Relaxed structures: FePd5Au2

In FePd5Au2, one Fe atom in 4 was replaced by Cr, Mn or Os. All runs used one cell of 32 atoms, in which the atoms and the lattice relaxed.

FePd5Au2 (I4/mmm), spin-polarized, relaxed in r2SCAN:
{"group": "I4/mmm", "cell": {"a": 5.66, "c": 7.65}, "sites": [["Au", "4c", 0, 0.5, 0], ["Fe", "2a", 0, 0, 0], ["Pd", "2b", 0, 0, 0.5], ["Pd", "8f", 0.25, 0.25, 0.25]]}

FePd5Au2 (I4/mmm), spin-polarized, relaxed in PBEsol:
{"group": "I4/mmm", "cell": {"a": 5.558, "c": 7.712}, "sites": [["Au", "4c", 0, 0.5, 0], ["Fe", "2a", 0, 0, 0], ["Pd", "2b", 0, 0, 0.5], ["Pd", "8f", 0.25, 0.25, 0.25]]}

Cr substituting for Fe in FePd5Au2 (I4/mmm), 1 in 4, spin-polarized, relaxed in r2SCAN:
{"group": "I4/mmm", "cell": {"a": 7.996, "c": 15.389}, "sites": [["Au", "8f", 0.25, 0.25, 0.25], ["Au", "8h", 0.2473, 0.2473, 0], ["Cr", "2a", 0, 0, 0], ["Fe", "2b", 0, 0, 0.5], ["Fe", "4d", 0, 0.5, 0.25], ["Pd", "4c", 0, 0.5, 0], ["Pd", "4e", 0, 0, 0.25], ["Pd", "16n", 0, 0.2478, 0.3763], ["Pd", "16n", 0, 0.255, 0.128]]}

Cr substituting for Fe in FePd5Au2 (I4/mmm), 1 in 4, spin-polarized, relaxed in PBEsol:
{"group": "I4/mmm", "cell": {"a": 7.876, "c": 15.401}, "sites": [["Au", "8f", 0.25, 0.25, 0.25], ["Au", "8h", 0.2495, 0.2495, 0], ["Cr", "2a", 0, 0, 0], ["Fe", "2b", 0, 0, 0.5], ["Fe", "4d", 0, 0.5, 0.25], ["Pd", "4c", 0, 0.5, 0], ["Pd", "4e", 0, 0, 0.2499], ["Pd", "16n", 0, 0.2493, 0.3754], ["Pd", "16n", 0, 0.2519, 0.1262]]}

Mn substituting for Fe in FePd5Au2 (I4/mmm), 1 in 4, spin-polarized, relaxed in r2SCAN:
{"group": "I4/mmm", "cell": {"a": 8.001, "c": 15.37}, "sites": [["Au", "8f", 0.25, 0.25, 0.25], ["Au", "8h", 0.2486, 0.2486, 0], ["Fe", "2b", 0, 0, 0.5], ["Fe", "4d", 0, 0.5, 0.25], ["Mn", "2a", 0, 0, 0], ["Pd", "4c", 0, 0.5, 0], ["Pd", "4e", 0, 0, 0.2497], ["Pd", "16n", 0, 0.2485, 0.3757], ["Pd", "16n", 0, 0.2538, 0.1271]]}

Mn substituting for Fe in FePd5Au2 (I4/mmm), 1 in 4, spin-polarized, relaxed in PBEsol:
{"group": "I4/mmm", "cell": {"a": 7.871, "c": 15.423}, "sites": [["Au", "8f", 0.25, 0.25, 0.25], ["Au", "8h", 0.2498, 0.2498, 0.5], ["Fe", "2b", 0, 0, 0.5], ["Fe", "4d", 0, 0.5, 0.25], ["Mn", "2a", 0, 0, 0], ["Pd", "4c", 0, 0.5, 0], ["Pd", "4e", 0, 0, 0.2496], ["Pd", "16n", 0, 0.2494, 0.3751], ["Pd", "16n", 0, 0.252, 0.1259]]}

Os substituting for Fe in FePd5Au2 (I4/mmm), 1 in 4, spin-polarized, relaxed in r2SCAN:
{"group": "I4/mmm", "cell": {"a": 7.977, "c": 15.437}, "sites": [["Au", "8f", 0.25, 0.25, 0.25], ["Au", "8h", 0.2491, 0.2491, 0.5], ["Fe", "2b", 0, 0, 0.5], ["Fe", "4d", 0, 0.5, 0.25], ["Os", "2a", 0, 0, 0], ["Pd", "4c", 0, 0.5, 0], ["Pd", "4e", 0, 0, 0.2508], ["Pd", "16n", 0, 0.2504, 0.1256], ["Pd", "16n", 0, 0.2504, 0.3746]]}

Os substituting for Fe in FePd5Au2 (I4/mmm), 1 in 4, spin-polarized, relaxed in PBEsol:
{"group": "I4/mmm", "cell": {"a": 7.87, "c": 15.412}, "sites": [["Au", "8f", 0.25, 0.25, 0.25], ["Au", "8h", 0.2491, 0.2491, 0.5], ["Fe", "2b", 0, 0, 0.5], ["Fe", "4d", 0, 0.5, 0.25], ["Os", "2a", 0, 0, 0], ["Pd", "4c", 0, 0.5, 0], ["Pd", "4e", 0, 0, 0.2506], ["Pd", "16n", 0, 0.2495, 0.125], ["Pd", "16n", 0, 0.2502, 0.3747]]}
